Relaxed structures: BeHg3Zn2S6

The amount of I in BeHg3Zn2S6 was varied, by putting it in place of one S atom (site 5 of 6) in cells of 24 and 12 atoms. In each cell the atoms and the lattice relaxed.

BeHg3Zn2S6 (Cm), relaxed in PBEsol (VASP):
{"group": "Cm", "cell": {"a": 20.534, "b": 3.893, "c": 6.762, "beta": 109.07}, "sites": [["Be", "2a", 0.1693, 0, 0.5012], ["Hg", "2a", 0.0004, 0, 0.0076], ["Hg", "2a", 0.3248, 0, 0.9953], ["Hg", "2a", 0.5, 0, 0.4968], ["S", "2a", 0.0525, 0.5, 0.8859], ["S", "2a", 0.0615, 0, 0.3938], ["S", "2a", 0.1968, 0, 0.8418], ["S", "2a", 0.2049, 0.5, 0.3856], ["S", "2a", 0.3702, 0, 0.3883], ["S", "2a", 0.3737, 0.5, 0.8544], ["Zn", "2a", 0.1698, 0.5, 0.0049], ["Zn", "2a", 0.3261, 0.5, 0.4943]]}

I substituting for S (site 5 of 6) in BeHg3Zn2S6 (Cm), 8.33% I, relaxed in r2SCAN (VASP) (doubtful: two programs disagree under PBEsol):
24
Lattice="-0.0272 8.1995 0.1783 2.3332 3.9473 -6.5248 -8.0133 -2.1679 -6.5887" pbc="T T T"
S -5.173 3.801 -11.613
S -5.242 7.807 -11.585
Hg -6.614 -0.05 -9.679
S -2.871 5.82 -9.391
I -2.814 9.944 -9.423
S -6.176 5.889 -8.265
S -6.265 1.943 -8.169
Be -4.276 5.338 -7.898
Be -4.431 1.961 -7.186
S 0.009 4.037 -7.175
S -0.237 8.121 -7.19
S -3.883 3.871 -6.37
Hg 2.101 7.919 -6.413
Hg -7.862 6.013 -6.343
S -3.873 0.235 -6.249
Zn -1.591 3.982 -5.472
Zn -1.687 8.325 -5.333
Zn -5.322 0.19 -4.492
Zn -5.413 3.704 -4.415
S -1.241 6.116 -4.375
S -1.102 2.047 -4.211
Hg 1.057 6.075 -3.18
Hg -2.618 2.102 -2.187
Hg -2.133 6.315 -2.023

I substituting for S (site 5 of 6) in BeHg3Zn2S6 (Cm), 8.33% I, relaxed in PBEsol (VASP) (doubtful: two programs disagree under PBEsol):
24
Lattice="-0.0139 8.1459 0.1524 2.3274 3.9443 -6.4592 -7.9595 -2.1476 -6.4991" pbc="T T T"
S -5.124 3.815 -11.487
S -5.182 7.824 -11.452
Hg -6.651 -0.058 -9.581
S -2.833 5.827 -9.289
I -2.822 9.934 -9.278
S -6.132 5.88 -8.184
S -6.208 1.928 -8.097
Be -4.23 5.357 -7.787
Be -4.328 1.944 -7.194
S 0.017 4.008 -7.111
S -0.185 8.068 -7.106
Hg 2.164 7.94 -6.351
S -3.839 3.857 -6.299
Hg -7.818 5.996 -6.296
S -3.832 0.203 -6.205
Zn -1.567 3.973 -5.406
Zn -1.653 8.259 -5.284
Zn -5.277 0.216 -4.453
Zn -5.351 3.687 -4.382
S -1.197 6.084 -4.311
S -1.104 2.037 -4.153
Hg 1.091 6.035 -3.142
Hg -2.627 2.076 -2.146
Hg -2.182 6.226 -2.02

I substituting for S (site 5 of 6) in BeHg3Zn2S6 (Cm), 16.7% I, relaxed in r2SCAN (VASP):
12
Lattice="0 3.923 0 -1.9804 0 6.874 8.4758 -1.9615 7.4441" pbc="T T T"
S 0.391 1.961 1.781
I 3.227 0 3.875
Hg -0.85 1.961 4.021
S -0.248 0 5.622
Be 1.599 0 6.308
S 6.072 1.961 6.277
S 2.177 1.961 7.179
Hg 8.016 1.961 7.786
Zn 4.421 1.961 8.029
Zn 0.662 1.961 8.958
S 4.982 0 9.069
Hg 4.782 0 11.561

I substituting for S (site 5 of 6) in BeHg3Zn2S6 (Cm), 16.7% I, relaxed in PBEsol (VASP):
12
Lattice="0 3.9188 0 -1.9563 0 6.7242 8.4304 -1.9594 7.2984" pbc="T T T"
S 0.361 1.959 1.763
I 3.197 0 3.837
Hg -0.864 1.959 3.986
S -0.233 0 5.516
Be 1.676 0 6.063
S 6.044 1.959 6.158
S 2.187 1.959 6.998
Hg 7.988 1.959 7.649
Zn 4.385 1.959 7.874
Zn 0.647 1.959 8.729
S 4.987 0 8.884
Hg 4.744 0 11.346
